LaPtPb2 (P4/nmm)

LaPtPb2 was built from LaPtSn2 (P21/m) by replacing Sn by Pb.

How was it computed?
Structure relaxed by PBEsol in the program VASP. Relaxed separately: the machine-learned potential SevenNet-0.

Computing times, on virtual CPUs of a shared Intel Xeon server
Method | k-points | One run
PBEsol (VASP) | 8×8×4 | not given
r2SCAN (GPAW) | 8×8×4 | 11 min on 8 CPUs
MN15-L (VASP) | 8×8×4 | not given
SevenNet-0 | n/a | under 1 s on 1 CPU
One run is the wall time to compute the 8-atom cell from scratch, at fixed geometry with those k-points, plus any analysis of its bands, orbitals and charges, which differs between methods.

The cell's proportions changed by 25% as it relaxed. The density of states is a broadened average over interpolated bands, and can be 20% or more from the value at the Fermi level itself.

What does the calculation predict?
Method | Formation energy (eV/atom) | Volume per atom (Å³) | Bulk modulus (GPa) | Density of states at E_F (states/eV per atom)
PBEsol | −0.587 | 26.21 | n/a | 0.38
SevenNet-0 | −0.613 | 27.47 | 64 | n/a

It has no band gap in PBEsol.

What is known of its stability?
At 0 K, SevenNet-0 finds a vibration that is very soft or unstable.

Where are the atoms?
The crystal is tetragonal (P4/nmm). Its primitive cell in extended XYZ format, in Å:
8
Lattice="4.4822 0 0.4398 0 4.5038 0 -1.0094 0 10.287" pbc="T T T"
Pb 0.173 3.378 9.766
Pb 3.3 1.126 0.961
Pb 2.857 3.378 5.473
Pb 0.616 1.126 5.253
La 0.871 3.378 2.652
La 2.602 1.126 8.075
Pt 0.437 3.378 7.076
Pt 3.036 1.126 3.651